Hg3MgSe4 (R3m)

Hg3MgSe4 was modelled from Hg3ZnTe4 (R3m; itself made from HgTe by substitution) by replacing Te by Se, then replacing Zn by Mg.

r2SCAN: meta-GGA DFT (our DFT code), gave the structure
HSE06: hybrid DFT (VASP), at the r2SCAN geometry
PBEsol: plane-wave DFT (our DFT code), relaxed for itself

Computing times, on virtual CPUs of a shared AMD EPYC server
Method | k-points | One run
r2SCAN (our DFT code) | 7×7×7 | 2.1 min on 1 CPU
PBEsol (our DFT code) | 7×7×7 | 79 s on 1 CPU
r2SCAN+D3(BJ)-ATM (our DFT code) | 7×7×7 | 96 s on 1 CPU
CAM-B3LYP (VASP) | 4×4×4 | not given
HSE06 (VASP) | 4×4×4 | not given
One run is the wall time to compute the 8-atom cell from scratch, at fixed geometry with those k-points, plus any analysis of its bands, orbitals and charges, which differs between methods. Semilocal runs correct the energies, forces and stresses of HSE06 (VASP) for a coarse k-mesh, and a single run's time leaves them out.

Spin-orbit coupling is left out of the properties listed below, though the crystal holds Hg. The HSE06 k-mesh is coarse, which can put its gap about 0.1 eV off.

The crystal is trigonal (R3m). Its primitive cell in JSON:
{"lattice_angstrom": [[0.6501, -3.7014, 2.1697], [0.0, 0.0, 4.3394], [-13.6581, -3.6707, -2.1697]], "species": ["Mg", "Se", "Se", "Se", "Se", "Hg", "Hg", "Hg"], "fractional": [[0.2509, 0.4981, 0.2472], [0.9345, 0.131, 0.1965], [0.1898, 0.6204, 0.4306], [0.4383, 0.1233, 0.685], [0.6867, 0.6265, 0.9398], [0.9981, 0.0038, 0.0058], [0.5015, 0.997, 0.4955], [0.7501, 0.4999, 0.7498]]}

Property | Method and value
Band gap (eV) | r2SCAN gives 0.00, HSE06 gives 0.38, PBEsol gives 0.00
Formation energy (eV/atom) | r2SCAN gives −0.550, PBEsol gives −0.453
Volume per atom (Å³) | r2SCAN gives 28.72, PBEsol gives 28.16
Bulk modulus (GPa) | PBEsol gives 50
Harmonic-mean electron mass (m_e) | HSE06 gives 0.040
Harmonic-mean hole mass (m_e) | HSE06 gives 0.11

It has no band gap in r2SCAN. CAM-B3LYP typically makes a semiconductor's gap 2.5 eV too wide. The hybrid CAM-B3LYP in the program VASP disagrees on the band gap, giving 2.81 eV.

At 0 K, r2SCAN finds no imaginary vibration at the zone centre.